Computed properties of LiZrRhGe (F-43m)

This crystal was derived from LiHfRhGe (F-43m) by replacing Hf by Zr.

Structure relaxed by r2SCAN in the program VASP. Relaxed separately: the hybrid HSE06 (VASP).

Computing times, on virtual CPUs of a shared Intel Xeon server
Method | k-points | One run
r2SCAN (VASP) | 9×9×9 | not given
MS2 (GPAW) | 9×9×9 | 59 s on 2 CPUs
MS1 (VASP) | 9×9×9 | not given
revPBE0 (VASP) | 4×4×4 | not given
HSE06 (VASP) | 4×4×4 | not given
RPA@r2SCAN (VASP) | n/a | not given
PBEsol+DMFT (w2dynamics) | 16×16×16 | not given
One run is the wall time to compute the 4-atom cell from scratch, at fixed geometry with those k-points, plus any analysis of its bands, orbitals and charges, which differs between methods. Semilocal runs correct the energies, forces and stresses of revPBE0 (VASP) and HSE06 (VASP) for a coarse k-mesh, and a single run's time leaves them out. The RPA's time for a cell covers about twenty starts of its program, on the primitive cell and several k-meshes, which count as one run. DMFT's k-points and times are for primitive cells, which can have fewer atoms, and one run covers its bands and all the iterations of its loop.

A mobility here is the drift mobility that phonons alone allow, with no impurities, defects or alloy disorder; a Hall mobility can be 0.6 to 2 times that. It is from the Boltzmann equation at the r2SCAN geometry, with bands fitted to a separate HSE06 run and spin–orbit coupling added. The phonons and couplings are PBEsol's, as the program for them takes no meta-GGA. The phonons are adjusted to match the speeds of sound and zone-centre vibrations of r2SCAN (VASP), and PBEsol's permittivity is lowered by a rule tuned to measured ones. In tests with r2SCAN the mobility was 0.7 to 1.2 times the highest measured one for the purest crystals (Si, Ge, GaAs and InP). Across 33 crystals this ratio was typically 1.3, as it was with PBEsol, and between 0.8 and 5 in four cases out of five. A change of under about 10% can be numerical. For holes, two kinds of valley lie so close in energy that HSE06's usual error could change the mobility greatly. The HSE06 k-mesh is coarse, which can put its gap about 0.05 eV off.

The crystal is cubic (F-43m). Its primitive cell in extended XYZ format, in Å:
4
Lattice="0 3.111 3.111 3.111 0 3.111 3.111 3.111 0" pbc="T T T"
Li 0 0 0
Ge 1.556 1.556 1.556
Rh 3.111 3.111 3.111
Zr 4.667 4.667 4.667

At 0 K, r2SCAN finds no imaginary vibration at the zone centre. The RPA's numerical error is about 5 meV per atom in a crystal with a clear gap and 15 in one without, or at times three times that, so it doesn't resolve smaller differences. In RPA@r2SCAN (VASP), at the r2SCAN geometry, this crystal's formation energy from the elements is −0.775 eV/atom.

Band gap (eV): r2SCAN gives 1.75, HSE06 gives 2.12
Formation energy (eV/atom): r2SCAN gives −0.832, HSE06 gives −0.936
Volume per atom (Å³): r2SCAN gives 15.06, HSE06 gives 14.91
Hole mobility at 300 K (mean over directions), in cm²/(V s): r2SCAN gives 24.9

In r2SCAN the gap is indirect; the valence edge is mainly Rh d and Zr d; the conduction edge is mainly Rh d and Zr d. revPBE0 typically makes a semiconductor's gap 0.6 eV too wide. The hybrid revPBE0 in the program VASP disagrees on the band gap, giving 2.75 eV. Dynamical mean-field theory (PBEsol+DMFT in w2dynamics; U = 4.5 eV and J = 0.67 eV on Rh d) describes the paramagnet at 600 K. Such results depend on U and J, and a gap is typically 0.6 eV off. The paramagnet is an insulator, whose states are 24% Rh d just below the gap and 25% just above. It has a gap of about 1.5 eV and no large unscreened d moment.